Relaxed structures: NbFeB

In NbFeB, every Nb atom was replaced by V, Mo or Ta. Each began in the structure of NbFeB, and the atoms and the lattice relaxed within its symmetry.

NbFeB (P-62m), spin-polarized, relaxed in PBEsol (VASP):
{"group": "P-62m", "cell": {"a": 5.92, "c": 3.174}, "sites": [["B", "1a", 0, 0, 0], ["B", "2d", "1/3", "2/3", 0.5], ["Fe", "3g", 0, 0.761, 0.5], ["Nb", "3f", 0, 0.4109, 0]]}

MoFeB (P-62m), held on the lattice of NbFeB, spin-polarized, relaxed in PBEsol (VASP):
{"group": "P-62m", "cell": {"a": 5.92, "c": 3.174}, "sites": [["B", "1b", 0, 0, 0.5], ["B", "2c", "1/3", "2/3", 0], ["Fe", "3f", 0, 0.7536, 0], ["Mo", "3g", 0, 0.4102, 0.5]]}
